Relaxed structures: Ni2GeSi

In Ni2GeSi, every Ni atom was replaced by Co, Ru, Pd or Pt. Each began in the structure of Ni2GeSi, and the atoms and the lattice relaxed within its symmetry.

Ru2GeSi (P21), held on the lattice of Ni2GeSi, relaxed in PBE:
{"group": "P2_1", "cell": {"a": 4.655, "b": 4.54, "c": 4.714, "beta": 92.14}, "sites": [["Ge", "2a", 0.1618, 0.6543, 0.5915], ["Ru", "2a", 0.1413, 0.8658, 0.1114], ["Ru", "2a", 0.3638, 0.1375, 0.6185], ["Si", "2a", 0.3422, 0.3424, 0.0832]]}
